Crystal record: Sc6C2N (C2/m)

This crystal was derived from Y6C2N (C2/m) by replacing Y by Sc.

r2SCAN: meta-GGA DFT (VASP), gave the structure
PBEsol: plane-wave DFT (VASP), relaxed for itself
PET-OMat-S: machine-learned potential, relaxed for itself
vdW-DF3-opt2: plane-wave DFT (Quantum ESPRESSO), at the r2SCAN geometry

Computing times, on virtual CPUs of a shared Intel Xeon server
Method | k-points | One run
r2SCAN (VASP) | 9×5×9 | not given
r2SCAN (GPAW) | 9×5×9 | 2.9 h on 8 CPUs
PBEsol (VASP) | 9×5×9 | not given
vdW-DF3-opt2 (Quantum ESPRESSO) | 9×5×9 | not given
rSCAN (VASP) | 9×5×9 | not given
PET-OMat-S | n/a | under 1 s on 1 CPU
One run is the wall time to compute the 9-atom cell from scratch, at fixed geometry with those k-points, plus any analysis of its bands, orbitals and charges, which differs between methods.

The formation energy's elemental references include diamond-cubic C. vdW-DF3-opt2 is a nonlocal van der Waals functional of the third generation, whose exchange and kernel were fitted together to molecular dimers. The density of states is a broadened average over interpolated bands, and can be 20% or more from the value at the Fermi level itself.

The crystal is monoclinic, C2/m (No. 12), with a = 14.449 Å, b = 3.304 Å, c = 6.648 Å, β = 103.9°. Its sites are C 4i (0.6644, 0, 0.329); N 2a (0, 0, 0); Sc 4i (0.1608, 0, 0.094), 4i (0.1711, 0, 0.571), 4i (0.5048, 0, 0.235).

At 0 K, PET-OMat-S finds no imaginary vibration in a supercell of 72 atoms.

Method | Formation energy (eV/atom) | Volume per atom (Å³) | Bulk modulus (GPa) | Density of states at E_F (states/eV per atom)
r2SCAN | −0.916 | 17.12 | n/a | 0.46
PBEsol | −0.810 | 16.62 | n/a | 0.70
PET-OMat-S | −0.774 | 17.18 | 82 | n/a
vdW-DF3-opt2 | n/a | n/a | n/a | 0.66

It has no band gap in r2SCAN, and the states at the Fermi level are mainly Sc d.